Relaxed structures: MgPd3Cu2

Superlattices of MgPd3Cu2 and ZnPd3Cu2 were built with (0001) interfaces. Each has n planes of Mg and then n of Zn, and n was varied. Indices refer to the conventional cell of the ordered crystal (P-3m1). On the cubic axes of the simpler crystal in which Mg and Cu aren't told apart, (0001) is of the type {111}. Each stands free: its atoms and lattice relaxed, so the two kinds of layer share one in-plane lattice. The two pure crystals are given unstrained, in the same structure.

MgZnPd6Cu4 (P-3m1), 1 + 1 superlattice, relaxed in PBEsol (Quantum ESPRESSO):
{"group": "P-3m1", "cell": {"a": 4.225, "c": 10.392}, "sites": [["Cu", "2d", "1/3", "2/3", 0.1677], ["Cu", "2d", "1/3", "2/3", 0.6694], ["Mg", "1b", 0, 0, 0.5], ["Pd", "2c", 0, 0, 0.2462], ["Pd", "2d", "1/3", "2/3", 0.413], ["Pd", "2d", "1/3", "2/3", 0.9174], ["Zn", "1a", 0, 0, 0]]}

MgZnPd6Cu4 (P-3m1), 2 + 2 superlattice, relaxed in r2SCAN (VASP):
{"group": "P-3m1", "cell": {"a": 4.26, "c": 20.868}, "sites": [["Cu", "2d", "1/3", "2/3", 0.2083], ["Cu", "2d", "1/3", "2/3", 0.4588], ["Cu", "2d", "1/3", "2/3", 0.7105], ["Cu", "2d", "1/3", "2/3", 0.96], ["Mg", "2c", 0, 0, 0.3737], ["Pd", "1a", 0, 0, 0], ["Pd", "1b", 0, 0, 0.5], ["Pd", "2c", 0, 0, 0.2471], ["Pd", "2d", "1/3", "2/3", 0.0834], ["Pd", "2d", "1/3", "2/3", 0.3311], ["Pd", "2d", "1/3", "2/3", 0.5823], ["Pd", "2d", "1/3", "2/3", 0.8347], ["Zn", "2c", 0, 0, 0.1236]]}

MgZnPd6Cu4 (P-3m1), 2 + 2 superlattice, relaxed in PBEsol (Quantum ESPRESSO):
{"group": "P-3m1", "cell": {"a": 4.232, "c": 20.707}, "sites": [["Cu", "2d", "1/3", "2/3", 0.2081], ["Cu", "2d", "1/3", "2/3", 0.4586], ["Cu", "2d", "1/3", "2/3", 0.7107], ["Cu", "2d", "1/3", "2/3", 0.9601], ["Mg", "2c", 0, 0, 0.3736], ["Pd", "1a", 0, 0, 0], ["Pd", "1b", 0, 0, 0.5], ["Pd", "2c", 0, 0, 0.2468], ["Pd", "2d", "1/3", "2/3", 0.0833], ["Pd", "2d", "1/3", "2/3", 0.3308], ["Pd", "2d", "1/3", "2/3", 0.5822], ["Pd", "2d", "1/3", "2/3", 0.8349], ["Zn", "2c", 0, 0, 0.1234]]}

ZnPd3Cu2 (P-3m1), relaxed in PBEsol (Quantum ESPRESSO):
{"group": "P-3m1", "cell": {"a": 4.207, "c": 5.153}, "sites": [["Cu", "2d", "1/3", "2/3", 0.6605], ["Pd", "1b", 0, 0, 0.5], ["Pd", "2d", "1/3", "2/3", 0.1643], ["Zn", "1a", 0, 0, 0]]}
